Relaxed structures from a DFT study of B on O's site in HfO2 (P42/nmc)

They can include metastable forms and reference structures, such as a clean host or a free molecule. Learned potentials proposed many of the starting structures, and made any amorphous part.

A periodic cell (BHf48O95, charge +5), relaxed in r2SCAN:
144
Lattice="0 -7.1528 10.4038 7.1528 -10.7293 0 7.1528 10.7293 0" pbc="T T T"
O 8.031 -6.119 0.247
O 8.025 -2.748 0.199
O 4.284 0.749 0.227
O 11.778 0.745 0.227
O 4.585 -6.421 0.289
O 4.117 -2.618 0.337
O 11.939 -2.63 0.338
O 8.027 0.79 0.304
O 4.243 4.296 0.324
O 8.046 4.286 0.283
O 7.993 7.782 0.334
Hf 4.425 -4.567 1.284
Hf 11.628 -4.586 1.302
Hf 8.03 -1.009 1.324
Hf 4.485 2.553 1.327
Hf 11.59 2.559 1.32
Hf 8.036 -7.858 1.35
Hf 8.034 -4.425 1.372
Hf 4.553 -0.951 1.427
Hf 11.51 -0.955 1.422
Hf 8.035 2.547 1.416
Hf 8.031 6.022 1.363
Hf 0.879 -1.21 1.51
O 6.215 -8.071 2.342
O 9.851 -8.076 2.342
O 6.244 -4.547 2.313
O 9.812 -4.548 2.331
O 2.713 -0.967 2.33
O 13.352 -0.967 2.33
O 6.226 2.613 2.336
O 9.845 2.603 2.34
O 2.641 -4.496 2.355
O 6.305 -0.932 2.397
O 9.759 -0.935 2.39
O 6.27 6.238 2.366
O 8.031 -9.904 2.6
O 8.032 -6.355 2.849
O 8.03 -2.75 2.844
O 4.412 -6.258 2.856
O 4.506 -2.72 2.884
O 11.557 -2.72 2.885
O 4.481 0.82 2.877
O 11.589 0.817 2.876
O 8.032 4.4 2.935
O 4.5 4.48 2.867
O 0.881 -2.65 2.961
O 8.033 0.907 2.967
Hf 6.277 -9.86 3.812
Hf 2.638 0.874 3.81
Hf 6.189 -6.308 3.87
Hf 9.873 -6.299 3.877
Hf 2.737 -2.669 3.935
Hf 6.256 -2.743 3.934
Hf 9.809 -2.737 3.935
Hf 13.327 -2.667 3.93
Hf 2.678 -6.238 3.959
Hf 6.258 0.872 3.995
Hf 9.816 0.883 3.984
Hf 6.238 4.498 3.967
O 6.19 -11.592 4.917
O 6.228 -8.103 4.908
O 9.84 -8.101 4.905
O 6.176 -4.535 4.913
O 9.875 -4.53 4.929
O 2.71 -0.865 4.917
O 6.335 2.688 4.923
O 9.694 2.686 4.928
O 2.68 -4.442 4.97
O 13.375 -4.431 4.976
O 6.298 -0.965 4.983
O 9.749 -0.952 4.969
O 8.034 -9.853 5.316
O 4.428 -6.301 5.441
O 8.038 -6.303 5.443
O 11.626 -6.286 5.443
O 8.031 -2.8 5.417
O 4.352 -9.841 5.497
O 4.464 -2.671 5.5
O 11.581 -2.662 5.493
O 0.884 -2.626 5.464
O 4.558 0.877 5.5
O 8.003 0.86 5.643
O 8.018 4.555 5.621
Hf 8.044 -8.095 6.41
Hf 8.041 -1.039 6.428
Hf 8.051 -11.584 6.46
Hf 4.508 -8.07 6.489
Hf 11.583 -8.068 6.475
Hf 8.052 -4.551 6.474
Hf 4.498 -4.493 6.471
Hf 11.579 -4.486 6.471
Hf 0.885 -4.329 6.486
Hf 4.507 -0.887 6.545
Hf 11.585 -0.879 6.542
Hf 8.033 2.716 6.475
O 6.266 -11.633 7.514
O 9.828 -11.639 7.52
O 6.3 -8.088 7.537
O 9.788 -8.083 7.532
O 2.791 -7.854 7.496
O 6.303 -4.332 7.472
O 9.784 -4.338 7.493
O 6.134 2.925 7.474
O 2.663 -4.617 7.56
O 13.41 -4.6 7.567
O 6.353 -0.695 7.598
O 9.725 -0.636 7.56
O 8.05 -9.884 7.971
O 4.657 -6.164 8.018
O 11.418 -6.154 8.022
O 8.038 -13.48 8.08
O 4.478 -9.833 8.126
O 8.037 -6.234 8.075
O 4.465 -2.679 8.11
O 11.613 -2.653 8.091
O 8.061 -2.581 8.092
O 4.471 0.902 8.124
O 8.021 1.557 8.407
O 0.884 -6.659 8.474
Hf 6.303 -9.888 9.023
Hf 9.802 -9.885 9.023
Hf 2.898 -6.203 8.981
Hf 13.169 -6.197 8.981
Hf 6.249 -13.421 9.148
Hf 6.32 -6.398 9.142
Hf 9.756 -6.399 9.137
Hf 6.285 -2.865 9.075
Hf 9.832 -2.871 9.117
Hf 2.741 -10.014 9.19
Hf 2.678 -2.694 9.164
Hf 6.192 0.677 9.233
B 8.026 2.799 9.241
O 6.045 -11.588 10.11
O 10.009 -11.58 10.118
O 2.082 -7.926 10.075
O 2.338 -4.617 10.148
O 6.148 -4.606 10.13
O 9.91 -4.624 10.143
O 9.915 -1.079 10.137
O 6.822 2.818 10.075
O 6.533 -15.322 10.158
O 6.193 -8.153 10.186
O 9.871 -8.153 10.188
O 6.12 -1.123 10.166

A periodic cell (BHf48O95, charge +4, atomic moments summing to 0.6 μB), relaxed in r2SCAN:
144
Lattice="0 -7.1528 10.4038 7.1528 -10.7293 0 7.1528 10.7293 0" pbc="T T T"
O 8.045 -6.161 0.239
O 8.037 -2.761 0.228
O 11.8 0.737 0.216
O 4.296 0.751 0.223
O 4.563 -6.393 0.285
O 4.171 -2.621 0.322
O 11.939 -2.635 0.324
O 8.057 0.791 0.296
O 4.34 4.328 0.298
O 8.069 4.295 0.264
O 8.037 7.823 0.328
Hf 8.058 -8.01 1.269
Hf 4.447 -4.561 1.281
Hf 11.661 -4.575 1.294
Hf 8.053 -1.018 1.317
Hf 4.499 2.569 1.311
Hf 11.624 2.573 1.3
Hf 8.057 6.057 1.318
Hf 8.059 -4.474 1.374
Hf 11.528 -0.953 1.421
Hf 4.583 -0.943 1.422
Hf 8.056 2.561 1.394
Hf 0.903 -1.051 1.451
O 6.248 -8.103 2.312
O 9.864 -8.101 2.308
O 2.662 -4.481 2.338
O 6.255 -4.527 2.311
O 9.853 -4.529 2.321
O 2.745 -0.92 2.289
O 13.368 -0.922 2.289
O 6.249 2.636 2.311
O 9.869 2.63 2.308
O 6.299 6.257 2.347
O 6.336 -0.934 2.396
O 9.773 -0.935 2.392
O 8.056 -9.921 2.82
O 4.451 -6.261 2.847
O 8.055 -6.328 2.853
O 8.055 -2.761 2.857
O 4.518 -2.696 2.879
O 11.592 -2.695 2.881
O 0.905 -2.574 2.93
O 4.524 0.831 2.872
O 11.592 0.827 2.867
O 8.055 0.922 2.945
O 8.056 4.418 2.908
O 4.513 4.479 2.854
Hf 6.269 -9.85 3.846
Hf 2.688 0.879 3.848
Hf 6.241 -6.306 3.854
Hf 9.872 -6.295 3.855
Hf 2.701 -6.234 3.93
Hf 2.729 -2.654 3.9
Hf 6.273 -2.748 3.926
Hf 9.838 -2.737 3.931
Hf 13.384 -2.649 3.893
Hf 6.265 4.505 3.942
Hf 6.289 0.873 3.979
Hf 9.83 0.884 3.965
O 6.194 -11.596 4.915
O 6.25 -8.086 4.911
O 9.868 -8.08 4.907
O 6.212 -4.543 4.91
O 9.889 -4.536 4.915
O 2.692 -4.427 4.935
O 13.409 -4.409 4.944
O 2.767 -0.871 4.916
O 6.367 2.691 4.89
O 9.701 2.691 4.887
O 6.314 -0.961 4.971
O 9.778 -0.944 4.962
O 8.065 -9.851 5.413
O 4.429 -6.292 5.434
O 11.674 -6.275 5.435
O 8.054 -2.792 5.422
O 0.908 -2.606 5.442
O 4.376 -9.829 5.488
O 8.061 -6.303 5.452
O 4.509 -2.682 5.499
O 11.585 -2.666 5.494
O 4.579 0.889 5.493
O 8.029 0.856 5.616
O 8.034 4.563 5.58
Hf 8.07 -8.086 6.437
Hf 0.906 -4.327 6.444
Hf 8.058 -1.035 6.424
Hf 8.055 2.721 6.435
Hf 8.064 -11.59 6.494
Hf 4.527 -8.056 6.486
Hf 11.607 -8.052 6.466
Hf 4.508 -4.498 6.462
Hf 8.071 -4.546 6.473
Hf 11.612 -4.484 6.464
Hf 4.526 -0.891 6.523
Hf 11.599 -0.883 6.52
O 2.796 -7.824 7.436
O 6.163 2.925 7.435
O 6.271 -11.611 7.513
O 9.855 -11.62 7.521
O 6.318 -8.076 7.54
O 9.819 -8.084 7.541
O 2.666 -4.634 7.519
O 13.453 -4.618 7.528
O 6.315 -4.356 7.478
O 9.811 -4.332 7.478
O 6.37 -0.695 7.579
O 9.751 -0.659 7.556
O 8.064 -9.879 8.028
O 4.661 -6.172 8.023
O 11.454 -6.154 8.021
O 8.059 -13.448 8.053
O 4.485 -9.806 8.118
O 8.069 -6.236 8.073
O 4.482 -2.676 8.094
O 11.639 -2.656 8.085
O 8.067 -2.591 8.084
O 4.494 0.905 8.121
O 8.051 1.524 8.341
O 0.903 -6.678 8.442
Hf 6.302 -9.877 9.042
Hf 9.832 -9.884 9.037
Hf 2.898 -6.202 8.987
Hf 13.21 -6.198 8.988
Hf 6.273 -13.399 9.138
Hf 6.342 -6.388 9.126
Hf 9.789 -6.4 9.137
Hf 6.29 -2.861 9.079
Hf 9.85 -2.865 9.102
Hf 2.696 -2.673 9.148
Hf 2.755 -10.017 9.191
Hf 6.216 0.689 9.215
B 8.051 2.761 9.176
O 2.128 -7.984 9.988
O 6.823 2.748 9.987
O 6.461 -15.261 10.104
O 6.071 -11.59 10.112
O 10.015 -11.589 10.126
O 6.178 -4.608 10.119
O 9.936 -4.622 10.12
O 2.45 -4.543 10.086
O 9.915 -1.071 10.133
O 9.883 -8.152 10.192
O 6.221 -8.136 10.187
O 6.185 -1.101 10.154

A periodic cell (BHf48O95, charge -3), relaxed in r2SCAN:
144
Lattice="0 -7.1528 10.4038 7.1528 -10.7293 0 7.1528 10.7293 0" pbc="T T T"
B 0.894 0.887 0.087
O 8.022 8.231 0.244
O 8.072 -6.444 0.261
O 4.263 -6.198 0.338
O 8.06 -2.789 0.347
O 8.047 0.894 0.33
O 4.667 4.521 0.34
O 8.035 4.583 0.279
O 4.687 -2.744 0.351
O 11.422 -2.73 0.352
O 4.824 0.886 0.398
O 11.267 0.906 0.399
Hf 8.05 2.746 1.23
Hf 8.052 -4.621 1.272
Hf 4.5 -0.909 1.28
Hf 8.052 -0.938 1.264
Hf 11.604 -0.892 1.284
Hf 4.492 2.687 1.278
Hf 11.607 2.699 1.278
Hf 8.05 6.4 1.256
Hf 8.042 -8.18 1.389
Hf 4.484 -4.475 1.363
Hf 11.619 -4.47 1.351
Hf 0.904 -0.775 1.392
O 6.219 -8.033 2.34
O 9.872 -8.031 2.332
O 6.279 -4.509 2.326
O 9.825 -4.517 2.326
O 2.681 -4.429 2.299
O 2.732 -0.918 2.335
O 6.283 -0.924 2.333
O 9.816 -0.93 2.331
O 13.378 -0.93 2.324
O 6.288 2.72 2.308
O 9.816 2.728 2.308
O 6.268 6.293 2.303
O 8.051 4.51 2.812
O 4.47 -6.221 2.914
O 8.047 -6.217 2.933
O 0.899 -2.736 2.914
O 4.487 -2.719 2.933
O 8.053 -2.709 2.929
O 11.614 -2.726 2.93
O 4.487 0.904 2.924
O 8.055 0.89 2.896
O 11.616 0.884 2.921
O 4.481 4.495 2.913
O 8.048 -9.84 2.99
Hf 6.303 4.455 3.85
Hf 2.646 -6.274 3.853
Hf 6.254 -6.242 3.917
Hf 9.848 -6.249 3.902
Hf 2.688 -2.683 3.915
Hf 6.282 -2.673 3.909
Hf 9.826 -2.682 3.909
Hf 13.41 -2.689 3.908
Hf 2.732 0.907 3.944
Hf 6.289 0.884 3.888
Hf 9.819 0.878 3.896
Hf 6.214 -9.824 3.954
O 6.237 -11.623 4.921
O 6.252 -8.03 4.937
O 9.824 -8.033 4.936
O 2.656 -4.483 4.896
O 6.245 -4.461 4.93
O 9.846 -4.476 4.93
O 13.442 -4.491 4.896
O 2.688 -0.882 4.93
O 6.241 -0.892 4.925
O 9.873 -0.902 4.921
O 6.302 2.675 4.894
O 9.822 2.678 4.891
O 8.056 4.459 5.337
O 4.495 -9.82 5.525
O 4.469 -6.258 5.501
O 8.033 -6.253 5.519
O 11.629 -6.269 5.498
O 0.895 -2.66 5.484
O 4.44 -2.688 5.527
O 8.049 -2.679 5.505
O 11.65 -2.701 5.527
O 4.451 0.916 5.522
O 8.062 0.866 5.469
O 8.03 -9.828 5.554
Hf 0.9 -4.503 6.42
Hf 8.043 2.703 6.425
Hf 8.054 -11.618 6.533
Hf 4.502 -8.018 6.543
Hf 8.045 -8.036 6.543
Hf 11.59 -8.018 6.55
Hf 4.494 -4.489 6.533
Hf 8.045 -4.469 6.534
Hf 11.601 -4.498 6.532
Hf 4.462 -0.892 6.528
Hf 8.04 -0.898 6.525
Hf 11.632 -0.901 6.52
O 6.267 -11.643 7.519
O 9.834 -11.641 7.528
O 2.672 -8.09 7.484
O 6.274 -8.104 7.534
O 9.821 -8.084 7.532
O 2.673 -4.448 7.492
O 6.267 -4.424 7.518
O 9.823 -4.406 7.513
O 13.426 -4.435 7.488
O 6.256 -0.876 7.511
O 9.832 -0.875 7.505
O 6.266 2.658 7.487
O 0.896 -6.264 7.787
O 8.054 -13.421 8.071
O 4.489 -9.885 8.123
O 8.053 -9.904 8.143
O 4.526 -6.272 8.079
O 8.047 -6.253 8.097
O 11.568 -6.249 8.078
O 4.486 -2.639 8.117
O 8.042 -2.614 8.095
O 11.609 -2.631 8.117
O 4.452 0.851 8.122
O 8.038 0.904 8.055
Hf 6.267 -13.485 9.057
Hf 2.671 -9.76 9.05
Hf 2.551 -6.263 9.075
Hf 13.546 -6.256 9.073
Hf 2.679 -2.762 9.075
Hf 6.268 -2.605 9.145
Hf 9.82 -2.602 9.136
Hf 6.264 0.976 9.072
Hf 6.269 -9.914 9.156
Hf 9.829 -9.913 9.167
Hf 6.261 -6.263 9.159
Hf 9.832 -6.26 9.16
O 5.847 -15.192 10.04
O 3.106 -8.059 10.035
O 12.965 -8.036 10.021
O 3.119 -4.481 10.029
O 6.332 -11.752 10.127
O 9.791 -11.747 10.131
O 6.405 -8.104 10.092
O 9.697 -8.095 10.091
O 6.394 -4.421 10.076
O 9.684 -4.412 10.07
O 6.3 -0.772 10.113
O 9.761 -0.767 10.107

A periodic cell (BHf20O39, charge +5), relaxed in r2SCAN:
60
Lattice="3.5764 7.1528 -5.2019 3.5764 7.1528 5.2019 7.1528 -3.5764 -5.2019" pbc="T T T"
O 9.818 3.226 -8.533
O 7.926 4.462 -7.558
Hf 9.82 4.499 -6.526
Hf 6.205 4.62 -6.407
O 9.502 2.659 -5.728
O 13.606 9.929 -5.615
O 6.242 2.76 -5.435
O 9.946 6.272 -5.37
O 6.003 6.441 -5.354
O 7.8 0.751 -4.997
O 7.949 4.63 -4.974
O 8.124 8.072 -5.005
O 7.329 -2.332 -4.939
O 4.408 4.382 -4.856
O 11.767 8.032 -4.933
B 13.399 11.087 -4.592
Hf 4.502 2.48 -3.97
Hf 7.956 2.758 -4.026
Hf 11.714 6.143 -3.953
Hf 7.929 9.787 -3.853
Hf 4.605 6.124 -3.814
Hf 8.136 6.342 -3.844
Hf 11.396 9.745 -3.818
Hf 8.113 -0.81 -3.684
O 9.832 2.868 -3.138
O 6.262 -0.912 -2.789
O 6.164 2.744 -2.823
O 6.335 6.205 -2.774
O 9.69 9.793 -2.784
O 2.768 2.727 -2.73
O 9.892 6.29 -2.685
O 6.298 9.898 -2.656
O 4.514 0.854 -2.398
O 7.982 4.426 -2.419
O 4.556 8.027 -2.389
O 8.003 8.014 -2.373
O 11.673 8.238 -2.391
O 8.095 0.952 -2.344
O 8.011 11.765 -2.286
O 4.323 4.799 -2.247
Hf 9.861 4.357 -1.755
Hf 2.772 0.936 -1.365
Hf 6.161 4.445 -1.414
Hf 9.833 8.228 -1.377
Hf 6.33 0.909 -1.268
Hf 6.241 7.871 -1.278
Hf 2.587 4.322 -1.17
Hf 6.296 11.485 -1.16
O 6.421 2.76 -0.199
O 2.532 2.532 -0.053
O 6.343 6.092 -0.114
O 6.314 9.635 -0.128
O 8.359 7.819 0.202
O 4.438 7.911 0.182
O 4.309 4.395 0.269
O 8.536 4.522 0.283
Hf 4.564 6.16 1.317
Hf 7.994 6.213 1.474
O 6.262 6.295 2.479
O 4.589 8.093 2.743

A periodic cell (BHf20O39, charge +5), relaxed in HSE06:
60
Lattice="3.5764 7.1528 -5.2019 3.5764 7.1528 5.2019 7.1528 -3.5764 -5.2019" pbc="T T T"
O 9.795 2.712 -8.043
O 8.086 4.477 -7.557
Hf 6.303 4.436 -6.476
Hf 9.954 4.553 -6.542
O 5.674 6.44 -5.565
O 6.228 2.624 -5.472
O 9.784 2.775 -5.485
O 9.95 6.363 -5.36
O 6.538 -1.074 -5.315
O 7.925 7.911 -5.121
O 7.843 4.655 -5.014
O 8.062 0.972 -4.939
O 4.438 4.344 -4.854
O 11.901 8.228 -4.948
Hf 4.496 2.519 -3.977
Hf 7.992 2.838 -3.977
Hf 11.692 6.395 -4.012
Hf 7.995 9.68 -4.015
Hf 8.191 6.295 -3.801
Hf 8.129 -0.71 -3.733
Hf 4.463 6.034 -3.688
Hf 11.469 9.903 -3.702
O 9.691 2.91 -2.926
O 6.301 6.42 -2.947
O 9.621 10.236 -2.853
O 6.265 -0.876 -2.759
O 2.635 2.61 -2.794
O 6.271 2.716 -2.821
O 9.977 6.114 -2.751
O 6.447 10.019 -2.72
O 4.583 0.935 -2.497
O 4.536 8.136 -2.503
O 7.889 4.614 -2.412
O 8.206 8.024 -2.45
O 11.516 8.152 -2.378
O 8.088 0.84 -2.327
O 4.43 4.523 -2.238
Hf 2.872 0.976 -1.452
Hf 6.278 0.894 -1.371
Hf 9.614 4.508 -1.408
Hf 6.349 7.926 -1.359
Hf 6.206 4.354 -1.243
Hf 2.593 4.521 -1.209
Hf 6.261 11.513 -1.185
Hf 9.894 7.877 -1.142
O 6.138 6.18 -0.311
O 6.84 13.608 -0.329
O 6.185 2.588 -0.162
O 6.275 9.729 -0.201
O 2.475 2.539 -0.132
O 8.099 7.871 0.135
O 8.093 4.368 0.167
O 4.446 8.091 0.274
O 4.271 4.411 0.365
Hf 4.429 6.283 1.232
Hf 8.098 6.146 1.329
O 6.357 6.36 2.272
O 4.434 5.199 3.191
O 4.469 7.665 3.219
B 4.462 6.428 4.014

A periodic cell (BHf20O39, charge +4, net moment 1 μB), relaxed in HSE06:
60
Lattice="3.5764 7.1528 -5.2019 3.5764 7.1528 5.2019 7.1528 -3.5764 -5.2019" pbc="T T T"
O 9.789 2.783 -8.076
O 8.052 4.501 -7.536
Hf 9.916 4.557 -6.474
Hf 6.293 4.404 -6.447
O 5.686 6.366 -5.638
O 6.246 2.613 -5.451
O 9.785 2.736 -5.486
O 6.466 -1.046 -5.327
O 9.926 6.398 -5.346
O 7.883 7.896 -5.1
O 7.881 4.615 -4.991
O 11.893 8.236 -4.959
O 8.058 0.911 -4.94
O 4.463 4.36 -4.842
Hf 4.485 2.555 -3.959
Hf 8 2.749 -3.974
Hf 11.686 6.409 -3.993
Hf 8.004 9.668 -4.028
Hf 8.114 -0.896 -3.799
Hf 8.209 6.278 -3.795
Hf 4.464 6.182 -3.749
Hf 11.476 9.913 -3.696
O 6.312 6.529 -3.025
O 9.675 2.922 -2.929
O 6.26 -0.901 -2.767
O 2.64 2.618 -2.794
O 6.277 2.725 -2.81
O 9.627 10.216 -2.844
O 9.998 6.108 -2.731
O 6.448 9.957 -2.745
O 4.582 0.941 -2.476
O 8.258 8.023 -2.454
O 7.868 4.677 -2.362
O 11.541 8.156 -2.382
O 8.095 0.826 -2.349
O 4.437 4.583 -2.254
O 4.537 8.178 -2.259
Hf 6.308 0.891 -1.398
Hf 2.859 0.965 -1.426
Hf 9.61 4.499 -1.386
Hf 6.407 7.954 -1.392
Hf 6.169 4.359 -1.218
Hf 2.623 4.503 -1.228
Hf 6.238 11.494 -1.212
Hf 9.912 7.884 -1.14
O 6.809 13.525 -0.401
O 6.134 6.217 -0.344
O 2.55 2.609 -0.192
O 6.182 2.569 -0.167
O 6.26 9.729 -0.195
O 8.104 7.906 0.144
O 8.082 4.369 0.19
O 4.347 4.41 0.347
O 4.348 8.116 0.405
Hf 4.44 6.292 1.231
Hf 8.1 6.166 1.33
O 6.344 6.407 2.225
O 4.43 5.152 3.142
O 4.46 7.638 3.221
B 4.455 6.381 3.973

A periodic cell (BHf20O39, charge +3), relaxed in HSE06:
60
Lattice="3.5764 7.1528 -5.2019 3.5764 7.1528 5.2019 7.1528 -3.5764 -5.2019" pbc="T T T"
O 9.715 2.669 -8.003
O 7.979 4.521 -7.6
Hf 6.192 4.485 -6.466
Hf 9.786 4.558 -6.516
O 5.734 6.441 -5.535
O 10.02 6.361 -5.478
O 6.311 2.673 -5.428
O 9.72 2.757 -5.436
O 8.054 0.852 -4.961
O 7.919 4.661 -5.044
O 7.955 7.961 -5.037
O 11.838 8.27 -5.01
O 4.494 4.396 -4.9
Hf 8.08 -1.059 -3.982
Hf 11.699 6.397 -4.039
Hf 4.516 2.619 -3.945
Hf 8.051 2.716 -3.944
Hf 7.983 9.777 -3.94
Hf 8.095 6.292 -3.811
Hf 11.488 9.892 -3.764
Hf 4.418 6.135 -3.629
O 6.332 -1.012 -2.891
O 2.703 2.507 -2.903
O 9.825 2.865 -2.856
O 9.903 6.08 -2.888
O 6.246 9.739 -2.869
O 6.256 2.716 -2.828
O 6.272 6.287 -2.845
O 9.742 9.888 -2.769
O 4.691 0.831 -2.488
O 7.899 4.504 -2.454
O 8.14 0.985 -2.403
O 8.109 7.98 -2.39
O 11.569 7.994 -2.412
O 8.029 11.71 -2.366
O 4.388 4.469 -2.284
O 4.449 7.933 -2.27
Hf 2.989 0.976 -1.454
Hf 6.42 0.954 -1.376
Hf 9.585 4.551 -1.422
Hf 6.175 4.418 -1.28
Hf 6.284 8.001 -1.294
Hf 9.847 8.044 -1.251
Hf 6.312 11.66 -1.293
Hf 2.573 4.526 -1.208
B 0.929 0.138 -0.418
O 2.639 2.637 -0.268
O 6.21 9.853 -0.31
O 6.824 13.593 -0.323
O 6.174 2.643 -0.194
O 6.264 6.185 -0.236
O 9.851 6.226 -0.247
O 8.108 4.362 0.162
O 8.035 8.024 0.173
O 4.365 4.462 0.272
O 4.518 8.052 0.439
Hf 4.492 6.222 1.323
Hf 8.089 6.22 1.271
O 6.298 6.395 2.345
O 4.498 7.946 3.491

A periodic cell (BHf20O39, charge +2, net moment 1 μB), relaxed in HSE06:
60
Lattice="3.5764 7.1528 -5.2019 3.5764 7.1528 5.2019 7.1528 -3.5764 -5.2019" pbc="T T T"
O 9.815 2.739 -8.101
O 7.972 4.52 -7.607
Hf 9.783 4.511 -6.53
Hf 6.222 4.557 -6.461
O 6.813 -1.164 -5.476
O 6.256 2.73 -5.507
O 9.885 2.683 -5.529
O 9.901 6.277 -5.48
O 13.34 9.778 -5.515
B 7.751 -2.307 -5.406
O 6.232 6.323 -5.391
O 8.033 0.945 -4.96
O 8.052 4.522 -5.043
O 11.67 8.02 -4.961
O 8.081 8.056 -4.968
O 4.464 4.504 -4.93
Hf 7.991 2.749 -4
Hf 4.385 6.412 -3.997
Hf 11.623 9.856 -3.965
Hf 4.451 2.628 -3.891
Hf 7.945 6.272 -3.869
Hf 11.557 6.301 -3.908
Hf 8.08 9.822 -3.907
Hf 8.125 -0.757 -3.725
O 9.808 2.906 -2.965
O 6.256 -0.863 -2.871
O 2.611 2.457 -2.854
O 6.278 2.573 -2.906
O 9.805 6.067 -2.855
O 9.844 9.727 -2.861
O 6.113 6.31 -2.835
O 6.374 9.797 -2.771
O 7.789 4.502 -2.501
O 4.556 0.883 -2.381
O 4.381 4.277 -2.355
O 11.633 7.97 -2.386
O 8.055 11.696 -2.377
O 8.172 0.886 -2.333
O 8.067 7.901 -2.343
O 4.46 8.143 -2.318
Hf 9.494 4.338 -1.463
Hf 6.355 0.899 -1.342
Hf 2.895 0.963 -1.265
Hf 2.63 4.463 -1.301
Hf 6.1 4.473 -1.321
Hf 6.251 7.985 -1.322
Hf 9.866 8.069 -1.296
Hf 6.358 11.512 -1.206
O 6.334 2.695 -0.282
O 2.762 2.747 -0.194
O 6.237 6.244 -0.224
O 6.399 9.742 -0.209
O 4.525 4.45 0.243
O 8.102 4.537 0.174
O 8.301 7.898 0.232
O 4.497 8.047 0.408
Hf 4.455 6.197 1.246
Hf 7.969 6.25 1.389
O 6.197 6.413 2.389
O 4.435 8.003 3.646

A periodic cell (BHf20O39, charge +1), relaxed in HSE06:
60
Lattice="3.5764 7.1528 -5.2019 3.5764 7.1528 5.2019 7.1528 -3.5764 -5.2019" pbc="T T T"
O 9.718 2.728 -8.004
O 8.034 4.636 -7.508
Hf 9.87 4.531 -6.555
Hf 6.234 4.505 -6.47
O 6.244 2.646 -5.516
O 5.7 6.434 -5.545
O 9.683 2.791 -5.428
O 9.816 6.242 -5.436
O 13.238 9.696 -5.434
O 4.427 4.392 -4.962
O 7.992 7.992 -4.988
O 8.051 0.865 -4.937
O 7.767 4.601 -4.93
O 11.509 8.014 -4.935
Hf 8.19 -1.124 -4.091
Hf 4.522 2.602 -3.99
Hf 8.071 9.836 -3.961
Hf 8.07 2.725 -3.882
Hf 11.633 6.288 -3.937
Hf 11.582 9.815 -3.937
Hf 4.388 6.126 -3.778
Hf 8.133 6.258 -3.811
O 2.709 2.446 -2.979
O 6.229 2.797 -2.917
O 9.925 2.89 -2.874
O 6.258 6.199 -2.907
O 6.283 9.798 -2.909
O 9.838 9.897 -2.871
O 6.444 -0.945 -2.842
O 9.9 6.106 -2.822
O 4.722 0.847 -2.469
O 7.979 4.466 -2.351
O 4.503 7.933 -2.359
O 8.113 7.979 -2.383
O 11.629 7.963 -2.372
O 8.051 11.667 -2.398
O 8.127 1.133 -2.329
O 4.343 4.476 -2.337
Hf 2.979 1.054 -1.402
Hf 6.166 4.464 -1.361
Hf 6.41 0.866 -1.323
Hf 6.313 7.991 -1.341
Hf 9.877 7.975 -1.257
Hf 6.314 11.578 -1.335
Hf 9.661 4.351 -1.231
Hf 2.587 4.618 -1.227
O 6.194 2.669 -0.296
O 2.797 2.808 -0.33
O 6.201 6.243 -0.31
O 6.184 9.804 -0.344
B 1.211 0.522 -0.204
O 9.871 6.191 -0.206
O 4.462 4.516 0.243
O 8.053 7.987 0.176
O 8.028 4.46 0.273
O 4.438 8.034 0.379
Hf 4.565 6.221 1.298
Hf 8.191 6.244 1.356
O 6.301 6.429 2.325
O 4.503 8.079 3.59

A periodic cell (BHf20O39, net moment 1 μB), relaxed in HSE06:
60
Lattice="3.5764 7.1528 -5.2019 3.5764 7.1528 5.2019 7.1528 -3.5764 -5.2019" pbc="T T T"
O 9.764 2.617 -7.863
O 8.022 4.423 -7.374
Hf 6.098 4.421 -6.558
Hf 9.783 4.401 -6.36
O 10.043 6.371 -5.593
O 6.576 6.057 -5.474
O 9.877 2.567 -5.355
O 6.356 2.753 -5.347
O 13.692 10.222 -5.291
O 7.991 8.033 -5.026
O 4.454 4.529 -4.908
O 8.008 0.816 -4.838
O 11.975 8.27 -4.783
O 8.46 4.458 -4.693
Hf 7.956 -1.153 -4.058
Hf 11.719 6.31 -4.113
Hf 4.476 2.724 -3.881
Hf 7.993 6.29 -3.903
Hf 8.012 9.761 -3.855
Hf 8.073 2.609 -3.803
Hf 11.541 9.899 -3.682
Hf 4.41 6.129 -3.552
O 6.153 9.552 -3.06
O 6.213 -0.729 -2.993
O 2.708 3.049 -3.022
O 9.893 6.315 -3.02
O 6.208 2.654 -2.804
O 9.965 2.769 -2.763
O 6.27 6.36 -2.829
O 9.751 9.857 -2.748
O 4.31 0.912 -2.446
O 4.322 8.024 -2.429
O 8.08 8.033 -2.365
O 7.877 11.415 -2.281
O 8.091 1.125 -2.191
O 4.531 4.484 -2.19
O 7.987 4.454 -2.242
O 11.519 8.126 -2.219
Hf 9.996 4.686 -1.765
Hf 6.139 0.907 -1.441
Hf 6.19 8.101 -1.43
Hf 2.592 4.379 -1.288
Hf 2.597 0.68 -1.24
Hf 9.789 8.105 -1.201
Hf 6.314 4.367 -1.106
Hf 6.243 11.885 -1.136
O 2.457 2.533 -0.4
O 9.671 6.227 -0.364
O 6.161 9.904 -0.438
O 6.268 2.545 -0.16
O 6.228 6.291 -0.249
B 0.55 0.386 -0.085
O 4.471 8.03 0.068
O 7.999 8.142 0.211
O 4.479 4.373 0.334
O 7.793 4.463 0.471
Hf 4.492 6.285 1.158
Hf 7.975 6.332 1.252
O 6.157 6.11 2.384
O 4.688 8.222 2.473
